Relaxed structures: GdYO2

Biaxial strain was applied to GdYO2 in the (0001) plane. Positive strain is tensile. Indices refer to the conventional cell of the ordered crystal (R3m). On the cubic axes of the simpler crystal in which Y and Gd aren't told apart, (0001) is of the type {111}. The atoms and the rest of the lattice relaxed, so that the only stress is the imposed one.

GdYO2 (R3m), +1% biaxial strain in the (0001) plane, spin-polarized, relaxed in PBE (VASP):
{"group": "R3m", "cell": {"a": 3.814, "c": 18.37}, "sites": [["Gd", "3a", 0, 0, 0.4997], ["O", "3a", 0, 0, 0.1221], ["O", "3a", 0, 0, 0.6293], ["Y", "3a", 0, 0, 0.9989]]}

GdYO2 (R3m), +2% biaxial strain in the (0001) plane, spin-polarized, relaxed in PBE (VASP):
{"group": "R3m", "cell": {"a": 3.852, "c": 18.236}, "sites": [["Gd", "3a", 0, 0, 0.5007], ["O", "3a", 0, 0, 0.3704], ["O", "3a", 0, 0, 0.8775], ["Y", "3a", 0, 0, 0.0014]]}

GdYO2 (R3m), +2% biaxial strain in the (0001) plane, other dimensions held, spin-polarized, relaxed in PBE (VASP):
{"group": "R3m", "cell": {"a": 3.852, "c": 18.458}, "sites": [["Gd", "3a", 0, 0, 0.5005], ["O", "3a", 0, 0, 0.3705], ["O", "3a", 0, 0, 0.8779], ["Y", "3a", 0, 0, 0.0011]]}
